Relaxed structures: SiO2

A uniaxial stress strained SiO2 along [100]. Positive strain is tensile. The atoms and the rest of the lattice relaxed, so that the only stress is the imposed one.

SiO2 (P42/mnm), -3% uniaxial strain along [100], relaxed in PBEsol (VASP):
{"group": "Pnnm", "cell": {"a": 4.068, "b": 4.246, "c": 2.695}, "sites": [["O", "4g", 0.2034, 0.8133, 0.5], ["Si", "2a", 0, 0, 0]]}

SiO2 (P42/mnm), -1.5% uniaxial strain along [100], relaxed in PBEsol (VASP):
{"group": "Pnnm", "cell": {"a": 4.131, "b": 4.22, "c": 2.689}, "sites": [["O", "4g", 0.199, 0.8098, 0.5], ["Si", "2a", 0, 0, 0]]}

SiO2 (P42/mnm), +1.5% uniaxial strain along [100], relaxed in PBEsol (VASP):
{"group": "Pnnm", "cell": {"a": 4.17, "b": 4.257, "c": 2.677}, "sites": [["O", "4g", 0.1977, 0.8103, 0.5], ["Si", "2a", 0, 0, 0]]}

SiO2 (P42/mnm), +3% uniaxial strain along [100], relaxed in PBEsol (VASP):
{"group": "Pnnm", "cell": {"a": 4.148, "b": 4.32, "c": 2.67}, "sites": [["O", "4g", 0.2008, 0.8143, 0.5], ["Si", "2a", 0, 0, 0]]}

SiO2 (P42/mnm), +3% uniaxial strain along [100], other dimensions held, relaxed in PBEsol (VASP):
{"group": "Pnnm", "cell": {"a": 4.194, "b": 4.32, "c": 2.683}, "sites": [["O", "4g", 0.1977, 0.8126, 0.5], ["Si", "2a", 0, 0, 0]]}
